Crystal record: Co6BPb2 (P-62m)

This crystal was built from Co6BGe2 (P-62m) by replacing Ge by Pb.

Structure relaxed by PBEsol in the program GPAW. Also run on that structure: MVS (VASP). Relaxed separately: the machine-learned potential PET-OMat-S.

Computing times, on virtual CPUs of a shared Intel Xeon server
Method | k-points | One run
PBEsol (GPAW) | 6×6×12 | 2.7 min on 8 CPUs
MVS (VASP) | 6×6×12 | not given
PET-OMat-S | n/a | under 1 s on 1 CPU
PBEsol+DMFT (w2dynamics) | 16×8×8 | not given
One run is the wall time to compute the 9-atom cell from scratch, at fixed geometry with those k-points, plus any analysis of its bands, orbitals and charges, which differs between methods. DMFT's k-points and times are for primitive cells, which can have fewer atoms, and one run covers its bands and all the iterations of its loop.

A machine-learned potential finds that this structure, once disturbed, distorts and gains at least 39 meV per atom. MVS is the meta-GGA “made very simple”, a forerunner of SCAN. The density of states is a broadened average over interpolated bands, and can be 20% or more from the value at the Fermi level itself. The spins were started parallel, and another order may lie lower.

The crystal is hexagonal, P-62m (No. 189), with a = 6.697 Å, c = 3.009 Å. Its sites are B 1b (0, 0, 1/2); Co 3f (0, 0.2142, 0), 3g (0, 0.6699, 1/2); Pb 2c (1/3, 2/3, 0).

Property | Method and value
Formation energy (eV/atom) | PBEsol gives 0.281, PET-OMat-S gives 0.307
Spin moment per atom (μB) | PBEsol gives 0.75, MVS gives 0.90
Volume per atom (Å³) | PBEsol gives 12.99, PET-OMat-S gives 13.61
Bulk modulus (GPa) | PET-OMat-S gives 100
Density of states at E_F (states/eV per atom) | PBEsol gives 1.46, MVS gives 1.26

It has no band gap in PBEsol, and the states at the Fermi level are mainly Co d. Dynamical mean-field theory (PBEsol+DMFT in w2dynamics; U = 7.3 eV and J = 0.88 eV on Co d) describes the paramagnet at 600 K. Such results depend on U and J. The paramagnet is a Fermi liquid. It has a mass enhancement of 2.2 and unscreened d moments of up to 0.7 μB.

At 0 K, PET-OMat-S finds no imaginary vibration in a supercell of 18 atoms. In PBEsol it is unstable against its elements.